Ga6As3Sb2Bi (C2/m)

Ga6As3Sb2Bi was derived from Sc6As3Sb2Bi (C2/m) by replacing Sc by Ga.

Method
The geometry is from r2SCAN (VASP, 500 eV cutoff) under symmetry constraints. Single-point runs followed with BEEF-vdW (VASP). Values from the machine-learned potential SevenNet-0 follow a separate relaxation.

Computing times, on virtual CPUs of a shared AMD EPYC server
Method | k-points | One run
r2SCAN (VASP) | 8×4×8 | 4 min on 16 CPUs
BEEF-vdW (VASP) | 8×4×8 | 4.8 min on 8 CPUs
SevenNet-0 | n/a | under 1 s on 1 CPU
One run is the wall time to compute the 12-atom cell from scratch, at fixed geometry with those k-points, plus any analysis of its bands, orbitals and charges, which differs between methods.

BEEF-vdW is a GGA with nonlocal correlation for dispersion forces, fitted with surface chemistry in mind. The density of states is a broadened average over interpolated bands, and can be 20% or more from the value at the Fermi level itself.

Structure
The crystal is monoclinic (C2/m). Its primitive cell in extended XYZ format, in Å:
12
Lattice="0 3.8562 0 -2.2387 0 7.7446 8.7809 -1.9281 -0.2067" pbc="T T T"
Ga 1.488 0 4.541
Ga 5.054 1.928 2.997
Ga 2.98 0 0.413
Ga 3.562 1.928 7.125
Ga 8.034 0 1.941
Ga -1.491 1.928 5.597
As -1.119 0 3.872
As 5.467 0 1.189
As 1.075 1.928 6.349
Sb 4.384 0 5.084
Sb 2.158 1.928 2.454
Bi 0 0 0

Stability
At 0 K, SevenNet-0 finds it unstable, with imaginary vibration at the zone centre (down to 25i cm⁻¹).

Properties
Method | Formation energy (eV/atom) | Volume per atom (Å³) | Density of states within 0.4 eV of E_F (states/eV per atom)
r2SCAN | 0.014 | 21.70 | 0.42
SevenNet-0 | −0.040 | 22.64 | n/a
BEEF-vdW | n/a | n/a | 0.46

It has no band gap in r2SCAN.